Crystal record: CsZnSbBr6 (P312)

This crystal was modelled from CsCaSbCl6 (P312) by replacing Ca by Zn, then replacing Cl by Br.

Structure relaxed by r2SCAN in our DFT code. Also run on that structure: the hybrid HSE06 (our DFT code). Relaxed separately: PBEsol (our DFT code) and the machine-learned potential PET-OMat-S.

Computing times, on virtual CPUs of a shared AMD EPYC server
Method | k-points | One run
r2SCAN (our DFT code) | 5×5×4 | 69 s on 1 CPU
PBEsol (our DFT code) | 5×5×4 | 41 s on 1 CPU
r2SCAN+D3(BJ) (our DFT code) | 5×5×4 | 48 s on 1 CPU
SCAN+rVV10 (VASP) | 5×5×4 | not given
DD-r2SCANH (VASP) | 3×3×2 | not given
HSE06 (our DFT code) | 3×3×2 | 73 s on 1 CPU
PET-OMat-S | n/a | under 1 s on 1 CPU
One run is the wall time to compute the 9-atom cell from scratch, at fixed geometry with those k-points, plus any analysis of its bands, orbitals and charges, which differs between methods. One run of DD-r2SCANH (VASP) leaves out the run for its permittivity.

Spin-orbit coupling is left out of the properties listed below, though the crystal holds Sb. The formation energy's elemental references include the Br2 molecule.

data_CsZnSbBr6
_symmetry_space_group_name_H-M 'P312'
_symmetry_Int_Tables_number 149
_cell_length_a 7.037
_cell_length_b 7.037
_cell_length_c 8.24
_cell_angle_alpha 90
_cell_angle_beta 90
_cell_angle_gamma 120
loop_
_atom_site_label
_atom_site_fract_x
_atom_site_fract_y
_atom_site_fract_z
Br1 0.0204 0.6443 0.3116
Zn1 0.3333 0.6667 0.5
Sb1 0.6667 0.3333 0.5
Cs1 0 0 0

Cs has 6 Br at 3.64 Å; Zn has 6 Br at 2.63 Å; Sb has 6 Br at 2.82 Å.

Property | r2SCAN | HSE06 | PBEsol | PET-OMat-S
Band gap (eV) | 3.28 | 3.73 | 2.93 | n/a
Formation energy (eV/atom) | −1.203 | n/a | −1.094 | −1.114
Volume per atom (Å³) | 39.27 | n/a | 37.93 | 40.55
Bulk modulus (GPa) | n/a | n/a | 14 | 12
Long-wavelength refractive index | 1.85 | n/a | 1.93 | n/a
Shear modulus (GPa) | n/a | n/a | 5 | 5
Debye temperature from elasticity (K) | n/a | n/a | 111 | 109

In r2SCAN the gap is indirect; the valence edge is mainly Br p; the conduction edge is mainly Sb p and Br p. The hybrid DD-r2SCANH in the program VASP disagrees on the band gap, giving 4.83 eV.

At 0 K, r2SCAN finds a vibration that is very soft or unstable.